Trigonal CuCoNi2 from first principles

CuCoNi2 was built from FeCoNi2 (R-3m; itself made from Ni by substitution) by replacing Fe by Cu.

Method
The geometry is from PBEsol (VASP, 500 eV cutoff) under symmetry constraints. Values from the machine-learned potential PET-OMat-S follow a separate relaxation.

Computing times, on virtual CPUs of a shared server
Method | k-points | One run
PBEsol (VASP) | 17×17×17 | 3.1 min on 8 CPUs
PET-OMat-S | n/a | 1.1 s on 1 CPU
One run is the wall time to compute the 4-atom cell from scratch, at fixed geometry with those k-points, plus any analysis of its bands, orbitals and charges, which differs between methods.

The plasma energy is the unscreened one, from the bands' slopes on the Fermi surface, which was sampled on a fine grid of its own, and not on the k-mesh. It is not the plasmon's energy, which is shifted by transitions between bands. Among metals that have been measured, Drude fits to optical data mostly come within 10% of such values for simple and noble metals. They are up to about 40% lower for transition metals and their compounds, and lower still for strongly correlated ones. The mean over directions is a root mean square. Bulk CuCoNi2 was computed with parallel spins. At its relaxed geometry under PBEsol, one antiparallel start ends about 85 meV per magnetic atom higher, and no other order was tried.

Structure
The crystal is trigonal (R-3m). Its primitive cell in extended XYZ format, in Å:
4
Lattice="1.2311 2.1323 0 -1.2311 2.1323 0 0 -1.4215 8.0735" pbc="T T T"
Cu 0 1.422 4.037
Co 0 0 0
Ni 0 2.843 1.976
Ni 0 0 6.098

Stability
At 0 K, PET-OMat-S finds no imaginary vibration in a supercell of 64 atoms.

Properties
Property | Method and value
Formation energy (eV/atom) | PBEsol gives 0.015, PET-OMat-S gives 0.013
Spin moment per atom (μB) | PBEsol gives 0.68
Volume per atom (Å³) | PBEsol gives 10.60, PET-OMat-S gives 11.01
Drude plasma energy (mean over directions), in eV | PBEsol gives 6.41

It has no band gap in PBEsol, and the states at the Fermi level are mainly Ni d and Co d.